KAgZrF6 (P312)

The starting structure is a calculated one from the Alexandria database (agm005087119).

Our DFT code relaxed the cell in PBEsol, with our DFT code's soft PAW datasets, plane waves to 420 eV, Gaussian smearing of 0.02 eV. A copy was also relaxed with the machine-learned potential SevenNet-l3i5.

Computing times, on virtual CPUs of a shared AMD EPYC server
Method | k-points | One run
PBEsol (our DFT code) | 5×5×5 | 26 s on 1 CPU
r2SCAN (VASP) | 5×5×5 | not given
PBEsol0 (our DFT code) | 3×3×3 | 65 s on 1 CPU
HSE06 (VASP) | 3×3×3 | not given
SevenNet-l3i5 | n/a | under 1 s on 1 CPU
One run is the wall time to compute the 9-atom cell from scratch, at fixed geometry with those k-points, plus any analysis of its bands, orbitals and charges, which differs between methods. Semilocal runs correct the energies, forces and stresses of PBEsol0 (our DFT code) for a coarse k-mesh, and a single run's time leaves them out.

{"space_group": "P312 (No. 149)", "abc_angstrom": [5.995, 5.995, 5.38], "angles": [90, 90, 120], "sites": [["F", "6l", 0.6636, 0.0541, 0.2886], ["K", "1a", 0, 0, 0], ["Zr", "1f", 0.6667, 0.3333, 0.5], ["Ag", "1d", 0.3333, 0.6667, 0.5]]}

K has 6 F at 2.69 Å; Zr has 6 F at 2.02 Å; Ag has 6 F at 2.45 Å.

Method | Formation energy (eV/atom) | Bulk modulus (GPa) | Long-wavelength refractive index | Shear modulus (GPa)
PBEsol | −2.925 | 22 | 1.47 | 8
SevenNet-l3i5 | −2.990 | 21 | n/a | 8

At 0 K, PBEsol finds a vibration that is very soft or unstable, though the hybrid PBEsol0 in our DFT code finds no imaginary vibration at the zone centre.